Relaxed structures: Bi4Se3

In Bi4Se3, one Bi atom in 16 (next to 6 Se) was replaced by Sn or Sb. All runs used one cell of 28 atoms, in which the atoms and the lattice relaxed.

Sn substituting for Bi (next to 6 Se) in Bi4Se3 (R-3m), 1 in 16, relaxed in PBE+D3(BJ) (GPAW):
{"group": "R3m", "cell": {"a": 8.466, "c": 40.048}, "sites": [["Bi", "3a", 0, 0, 0.1441], ["Bi", "3a", 0, 0, 0.7108], ["Bi", "3a", 0, 0, 0.8566], ["Bi", "9b", 0.0003, 0.5001, 0.8555], ["Bi", "9b", 0.1668, 0.3336, 0.0464], ["Bi", "9b", 0.1675, 0.3349, 0.6201], ["Bi", "9b", 0.1679, 0.3358, 0.4778], ["Se", "3a", 0, 0, 0], ["Se", "3a", 0, 0, 0.4185], ["Se", "3a", 0, 0, 0.5818], ["Se", "9b", 0.1672, 0.3344, 0.9154], ["Se", "9b", 0.1674, 0.3347, 0.7514], ["Se", "9b", 0.1676, 0.3351, 0.3338], ["Sn", "3a", 0, 0, 0.2873]]}

Sb substituting for Bi (next to 6 Se) in Bi4Se3 (R-3m), 1 in 16, relaxed in PBE+D3(BJ) (GPAW):
{"group": "R3m", "cell": {"a": 8.54, "c": 39.328}, "sites": [["Bi", "3a", 0, 0, 0.1433], ["Bi", "3a", 0, 0, 0.288], ["Bi", "3a", 0, 0, 0.8558], ["Bi", "9b", 0, 0.5, 0.2869], ["Bi", "9b", 0.0018, 0.5009, 0.855], ["Bi", "9b", 0.1671, 0.3341, 0.4779], ["Bi", "9b", 0.1672, 0.3344, 0.0465], ["Sb", "3a", 0, 0, 0.7135], ["Se", "3a", 0, 0, 0.0002], ["Se", "3a", 0, 0, 0.4185], ["Se", "3a", 0, 0, 0.5816], ["Se", "9b", 0.0104, 0.5052, 0.4176], ["Se", "9b", 0.1669, 0.3338, 0.9153], ["Se", "9b", 0.1671, 0.3342, 0.3339]]}
